Relaxed structures: Na2HfTeO6

In Na2HfTeO6, every Te atom was replaced by S, Se or W. Each began in the structure of Na2HfTeO6, and the atoms and the lattice relaxed within its symmetry.

Na2HfTeO6 (R-3), relaxed in MS1 (VASP):
{"group": "R-3", "cell": {"a": 5.507, "c": 13.609}, "sites": [["Hf", "3a", 0, 0, 0], ["Na", "6c", 0, 0, 0.2505], ["O", "18f", 0.0126, 0.4345, 0.2478], ["Te", "3b", 0, 0, 0.5]]}

Na2HfTeO6 (R-3), relaxed in HISS+SOC (our DFT code):
{"group": "R-3", "cell": {"a": 5.475, "c": 13.517}, "sites": [["Hf", "3a", 0, 0, 0], ["Na", "6c", 0, 0, 0.2516], ["O", "18f", 0.016, 0.5748, 0.247], ["Te", "3b", 0, 0, 0.5]]}

Na2HfSO6 (R-3), relaxed in PBEsol (our DFT code):
{"group": "R-3", "cell": {"a": 5.22, "c": 12.776}, "sites": [["Hf", "3a", 0, 0, 0], ["Na", "6c", 0, 0, 0.2505], ["O", "18f", 0.0354, 0.5566, 0.2419], ["S", "3b", 0, 0, 0.5]]}

Na2HfSO6 (R-3), relaxed in r2SCAN (our DFT code):
{"group": "R-3", "cell": {"a": 5.218, "c": 12.764}, "sites": [["Hf", "3a", 0, 0, 0], ["Na", "6c", 0, 0, 0.2507], ["O", "18f", 0.0361, 0.5586, 0.2418], ["S", "3b", 0, 0, 0.5]]}

Na2HfSO6 (R-3), relaxed in MS1 (VASP):
{"group": "R-3", "cell": {"a": 5.213, "c": 12.752}, "sites": [["Hf", "3a", 0, 0, 0], ["Na", "6c", 0, 0, 0.2502], ["O", "18f", 0.0351, 0.558, 0.242], ["S", "3b", 0, 0, 0.5]]}

Na2HfSO6 (R-3), relaxed in HISS+SOC (our DFT code):
{"group": "R-3", "cell": {"a": 5.185, "c": 12.697}, "sites": [["Hf", "3a", 0, 0, 0], ["Na", "6c", 0, 0, 0.2503], ["O", "18f", 0.0373, 0.5506, 0.2411], ["S", "3b", 0, 0, 0.5]]}

Na2HfSeO6 (R-3), relaxed in PBEsol (our DFT code):
{"group": "R-3", "cell": {"a": 5.368, "c": 13.151}, "sites": [["Hf", "3a", 0, 0, 0], ["Na", "6c", 0, 0, 0.2513], ["O", "18f", 0.0244, 0.5716, 0.2452], ["Se", "3b", 0, 0, 0.5]]}

Na2HfSeO6 (R-3), relaxed in r2SCAN (our DFT code):
{"group": "R-3", "cell": {"a": 5.362, "c": 13.127}, "sites": [["Hf", "3a", 0, 0, 0], ["Na", "6c", 0, 0, 0.2516], ["O", "18f", 0.0256, 0.5725, 0.245], ["Se", "3b", 0, 0, 0.5]]}

Na2HfSeO6 (R-3), relaxed in HISS+SOC (our DFT code):
{"group": "R-3", "cell": {"a": 5.325, "c": 13.061}, "sites": [["Hf", "3a", 0, 0, 0], ["Na", "6c", 0, 0, 0.251], ["O", "18f", 0.0272, 0.4606, 0.2442], ["Se", "3b", 0, 0, 0.5]]}

Na2HfWO6 (R-3), relaxed in HSE06 (our DFT code):
{"group": "R-3", "cell": {"a": 5.517, "c": 13.651}, "sites": [["Hf", "3a", 0, 0, 0], ["Na", "6c", 0, 0, 0.251], ["O", "18f", 0.0149, 0.5717, 0.2469], ["W", "3b", 0, 0, 0.5]]}

Na2HfWO6 (R-3), relaxed in PBEsol (our DFT code):
{"group": "R-3", "cell": {"a": 5.517, "c": 13.649}, "sites": [["Hf", "3a", 0, 0, 0], ["Na", "6c", 0, 0, 0.251], ["O", "18f", 0.0138, 0.5732, 0.2472], ["W", "3b", 0, 0, 0.5]]}

Na2HfWO6 (R-3), relaxed in MS1 (VASP):
{"group": "R-3", "cell": {"a": 5.517, "c": 13.678}, "sites": [["Hf", "3a", 0, 0, 0], ["Na", "6c", 0, 0, 0.2503], ["O", "18f", 0.0126, 0.4388, 0.2474], ["W", "3b", 0, 0, 0.5]]}

Na2HfWO6 (R-3), relaxed in HISS+SOC (our DFT code):
{"group": "R-3", "cell": {"a": 5.494, "c": 13.591}, "sites": [["Hf", "3a", 0, 0, 0], ["Na", "6c", 0, 0, 0.251], ["O", "18f", 0.0154, 0.572, 0.2468], ["W", "3b", 0, 0, 0.5]]}

Na2HfSeO6 (R-3), held on the lattice of Na2HfTeO6, relaxed in HSE06 (our DFT code):
{"group": "R-3", "cell": {"a": 5.502, "c": 13.583}, "sites": [["Hf", "3a", 0, 0, 0], ["Na", "6c", 0, 0, 0.2488], ["O", "18f", 0.0249, 0.5421, 0.2437], ["Se", "3b", 0, 0, 0.5]]}

Na2HfSeO6 (R-3), held on the lattice of Na2HfTeO6, relaxed in PBEsol (our DFT code):
{"group": "R-3", "cell": {"a": 5.513, "c": 13.599}, "sites": [["Hf", "3a", 0, 0, 0], ["Na", "6c", 0, 0, 0.2494], ["O", "18f", 0.0226, 0.5502, 0.2445], ["Se", "3b", 0, 0, 0.5]]}

Na2HfSeO6 (R-3), held on the lattice of Na2HfTeO6, relaxed in r2SCAN (our DFT code):
{"group": "R-3", "cell": {"a": 5.504, "c": 13.571}, "sites": [["Hf", "3a", 0, 0, 0], ["Na", "6c", 0, 0, 0.2495], ["O", "18f", 0.0239, 0.4729, 0.2442], ["Se", "3b", 0, 0, 0.5]]}

Na2HfSeO6 (R-3), held on the lattice of Na2HfTeO6, relaxed in MS1 (VASP):
{"group": "R-3", "cell": {"a": 5.507, "c": 13.612}, "sites": [["Hf", "3a", 0, 0, 0], ["Na", "6c", 0, 0, 0.2496], ["O", "18f", 0.0216, 0.5559, 0.2449], ["Se", "3b", 0, 0, 0.5]]}

Na2HfSeO6 (R-3), held on the lattice of Na2HfTeO6, relaxed in HISS+SOC (our DFT code):
{"group": "R-3", "cell": {"a": 5.475, "c": 13.517}, "sites": [["Hf", "3a", 0, 0, 0], ["Na", "6c", 0, 0, 0.2487], ["O", "18f", 0.0258, 0.4909, 0.2433], ["Se", "3b", 0, 0, 0.5]]}
